Relaxed structures: Zr3CN2

In Zr3CN2, a fraction x of the Zr atoms was replaced by Hf. Every composition used one cell of 12 atoms with 6 of these sites, and the atoms and the lattice relaxed.

Zr3CN2 (Fmmm), relaxed in PBE (VASP):
{"group": "Fmmm", "cell": {"a": 4.63, "b": 4.631, "c": 13.939}, "sites": [["C", "4b", 0, 0, 0.5], ["N", "8i", 0, 0, 0.1683], ["Zr", "4a", 0, 0, 0], ["Zr", "8i", 0, 0, 0.3353]]}

Hf3CN2 (Fmmm), relaxed in PBE (VASP):
{"group": "Fmmm", "cell": {"a": 4.567, "b": 4.568, "c": 13.76}, "sites": [["C", "4b", 0, 0, 0.5], ["Hf", "4a", 0, 0, 0], ["Hf", "8i", 0, 0, 0.3359], ["N", "8i", 0, 0, 0.1689]]}
